Relaxed structures: Co2Ni3Cu2

Films of Co2Ni3Cu2 with (11-20) faces were cut to different thicknesses. Each has the bulk's composition, and bare surfaces. The in-plane lattice was held at the bulk's, and all atoms relaxed.

The (11-20) surface of Co2Ni3Cu2 (R3m), 3.7 Å film, spin-polarized, relaxed in PBE:
21
Lattice="14.5144 -0.0026 0 -0.4301 4.3101 0 0 0 15.4983" pbc="T T F"
Cu 8.201 1.525 6.504
Cu 5.897 2.784 6.508
Ni 10.408 0.273 6.599
Ni 1.94 0.92 6.59
Co 14.286 2.155 6.616
Ni 12.141 3.374 6.596
Co 3.679 4.05 6.645
Cu 6.189 0.653 7.749
Ni 12.356 1.24 7.749
Co 3.874 1.866 7.749
Ni 10.174 2.423 7.749
Ni 1.722 3.074 7.749
Cu 7.949 3.658 7.749
Co 14.072 4.307 7.749
Ni 10.408 0.273 8.899
Ni 1.94 0.92 8.908
Co 14.286 2.155 8.882
Ni 12.141 3.374 8.902
Co 3.679 4.05 8.853
Cu 8.201 1.525 8.994
Cu 5.897 2.784 8.99

The (11-20) surface of Co2Ni3Cu2 (R3m), 5.0 Å film, spin-polarized, relaxed in PBE:
28
Lattice="14.5144 -0.0026 0 -0.4301 4.3101 0 0 0 16.7475" pbc="T T F"
Cu 8.205 1.529 6.508
Cu 5.905 2.798 6.51
Ni 10.415 0.273 6.612
Ni 1.939 0.929 6.618
Ni 12.146 3.355 6.616
Co 14.283 2.148 6.669
Co 3.662 4.047 6.691
Cu 6.172 0.66 7.674
Ni 12.336 1.218 7.693
Co 3.907 1.873 7.7
Ni 10.167 2.427 7.72
Ni 1.731 3.079 7.685
Cu 7.959 3.669 7.676
Co 14.063 4.3 7.698
Ni 10.382 0.272 9.027
Co 14.278 2.145 9.049
Co 3.692 4.028 9.048
Ni 1.946 0.924 9.062
Cu 8.174 1.514 9.071
Cu 5.957 2.815 9.073
Ni 12.121 3.373 9.054
Ni 12.361 1.2 10.131
Co 3.877 1.892 10.057
Ni 10.2 2.428 10.135
Ni 1.724 3.084 10.13
Co 14.068 4.303 10.078
Cu 6.12 0.643 10.238
Cu 7.99 3.684 10.24

The (11-20) surface of Co2Ni3Cu2 (R3m), 6.2 Å film, spin-polarized, relaxed in PBE:
35
Lattice="14.5144 -0.0026 0 -0.4301 4.3101 0 0 0 17.9967" pbc="T T F"
Cu 8.209 1.533 6.481
Cu 5.896 2.777 6.486
Ni 10.42 0.284 6.616
Ni 1.939 0.926 6.62
Ni 12.147 3.377 6.616
Co 14.283 2.151 6.653
Co 3.659 4.024 6.678
Cu 6.173 0.644 7.668
Ni 12.341 1.234 7.709
Co 3.895 1.86 7.734
Ni 10.171 2.44 7.717
Ni 1.725 3.078 7.698
Cu 7.955 3.672 7.669
Co 14.066 4.305 7.735
Ni 10.38 0.285 8.998
Ni 1.964 0.926 8.998
Cu 8.182 1.52 8.998
Co 14.281 2.147 8.998
Cu 5.941 2.798 8.998
Ni 12.122 3.375 8.998
Co 3.708 4.026 8.998
Cu 6.173 0.644 10.329
Ni 12.341 1.234 10.287
Co 3.895 1.86 10.263
Ni 10.171 2.44 10.279
Ni 1.725 3.078 10.298
Cu 7.955 3.672 10.328
Co 14.066 4.305 10.262
Co 14.283 2.151 11.344
Co 3.659 4.024 11.318
Ni 10.42 0.284 11.38
Ni 1.939 0.926 11.377
Ni 12.147 3.377 11.38
Cu 8.209 1.533 11.515
Cu 5.896 2.777 11.511
